Relaxed structures: HfNbAlC

A uniaxial stress strained HfNbAlC along [0001]. Positive strain is tensile. The atoms and the rest of the lattice relaxed, so that the only stress is the imposed one.

HfNbAlC (P-3m1), -1.5% uniaxial strain along [0001], relaxed in r2SCAN (VASP):
{"group": "P-3m1", "cell": {"a": 3.196, "c": 13.906}, "sites": [["Al", "2d", "1/3", "2/3", 0.2567], ["C", "1a", 0, 0, 0], ["C", "1b", 0, 0, 0.5], ["Hf", "2d", "1/3", "2/3", 0.9092], ["Nb", "2d", "1/3", "2/3", 0.5859]]}

HfNbAlC (P-3m1), -1.5% uniaxial strain along [0001], relaxed in PBEsol (Quantum ESPRESSO):
{"group": "P-3m1", "cell": {"a": 3.182, "c": 13.831}, "sites": [["Al", "2d", "1/3", "2/3", 0.2571], ["C", "1a", 0, 0, 0], ["C", "1b", 0, 0, 0.5], ["Hf", "2d", "1/3", "2/3", 0.9091], ["Nb", "2d", "1/3", "2/3", 0.5851]]}

HfNbAlC (P-3m1), -1.5% uniaxial strain along [0001], relaxed in PBE (CP2K):
{"group": "P-3m1", "cell": {"a": 3.214, "c": 13.947}, "sites": [["Al", "2d", "1/3", "2/3", 0.2566], ["C", "1a", 0, 0, 0], ["C", "1b", 0, 0, 0.5], ["Hf", "2d", "1/3", "2/3", 0.9096], ["Nb", "2d", "1/3", "2/3", 0.5857]]}

HfNbAlC (P-3m1), +1.5% uniaxial strain along [0001], relaxed in r2SCAN (VASP):
{"group": "P-3m1", "cell": {"a": 3.174, "c": 14.33}, "sites": [["Al", "2d", "1/3", "2/3", 0.257], ["C", "1a", 0, 0, 0], ["C", "1b", 0, 0, 0.5], ["Hf", "2d", "1/3", "2/3", 0.9107], ["Nb", "2d", "1/3", "2/3", 0.5853]]}

HfNbAlC (P-3m1), +1.5% uniaxial strain along [0001], relaxed in PBEsol (Quantum ESPRESSO):
{"group": "P-3m1", "cell": {"a": 3.16, "c": 14.252}, "sites": [["Al", "2d", "1/3", "2/3", 0.2575], ["C", "1a", 0, 0, 0], ["C", "1b", 0, 0, 0.5], ["Hf", "2d", "1/3", "2/3", 0.9105], ["Nb", "2d", "1/3", "2/3", 0.5843]]}

HfNbAlC (P-3m1), +1.5% uniaxial strain along [0001], relaxed in PBE (CP2K):
{"group": "P-3m1", "cell": {"a": 3.192, "c": 14.372}, "sites": [["Al", "2d", "1/3", "2/3", 0.2569], ["C", "1a", 0, 0, 0], ["C", "1b", 0, 0, 0.5], ["Hf", "2d", "1/3", "2/3", 0.9111], ["Nb", "2d", "1/3", "2/3", 0.585]]}

HfNbAlC (P-3m1), +3% uniaxial strain along [0001], relaxed in r2SCAN (VASP):
{"group": "P-3m1", "cell": {"a": 3.164, "c": 14.542}, "sites": [["Al", "2d", "1/3", "2/3", 0.2572], ["C", "1a", 0, 0, 0], ["C", "1b", 0, 0, 0.5], ["Hf", "2d", "1/3", "2/3", 0.9114], ["Nb", "2d", "1/3", "2/3", 0.585]]}

HfNbAlC (P-3m1), +3% uniaxial strain along [0001], relaxed in PBEsol (Quantum ESPRESSO):
{"group": "P-3m1", "cell": {"a": 3.15, "c": 14.463}, "sites": [["Al", "2d", "1/3", "2/3", 0.2578], ["C", "1a", 0, 0, 0], ["C", "1b", 0, 0, 0.5], ["Hf", "2d", "1/3", "2/3", 0.9112], ["Nb", "2d", "1/3", "2/3", 0.5838]]}

HfNbAlC (P-3m1), +3% uniaxial strain along [0001], relaxed in PBE (CP2K):
{"group": "P-3m1", "cell": {"a": 3.182, "c": 14.584}, "sites": [["Al", "2d", "1/3", "2/3", 0.2572], ["C", "1a", 0, 0, 0], ["C", "1b", 0, 0, 0.5], ["Hf", "2d", "1/3", "2/3", 0.9118], ["Nb", "2d", "1/3", "2/3", 0.5845]]}

HfNbAlC (P-3m1), +3% uniaxial strain along [0001], other dimensions held, relaxed in r2SCAN (VASP):
{"group": "P-3m1", "cell": {"a": 3.184, "c": 14.542}, "sites": [["Al", "2d", "1/3", "2/3", 0.2573], ["C", "1a", 0, 0, 0], ["C", "1b", 0, 0, 0.5], ["Hf", "2d", "1/3", "2/3", 0.9117], ["Nb", "2d", "1/3", "2/3", 0.5844]]}

HfNbAlC (P-3m1), +3% uniaxial strain along [0001], other dimensions held, relaxed in PBEsol (Quantum ESPRESSO):
{"group": "P-3m1", "cell": {"a": 3.171, "c": 14.463}, "sites": [["Al", "2d", "1/3", "2/3", 0.2579], ["C", "1a", 0, 0, 0], ["C", "1b", 0, 0, 0.5], ["Hf", "2d", "1/3", "2/3", 0.9115], ["Nb", "2d", "1/3", "2/3", 0.5834]]}

HfNbAlC (P-3m1), +3% uniaxial strain along [0001], other dimensions held, relaxed in PBE (CP2K):
{"group": "P-3m1", "cell": {"a": 3.202, "c": 14.584}, "sites": [["Al", "2d", "1/3", "2/3", 0.2574], ["C", "1a", 0, 0, 0], ["C", "1b", 0, 0, 0.5], ["Hf", "2d", "1/3", "2/3", 0.912], ["Nb", "2d", "1/3", "2/3", 0.5841]]}
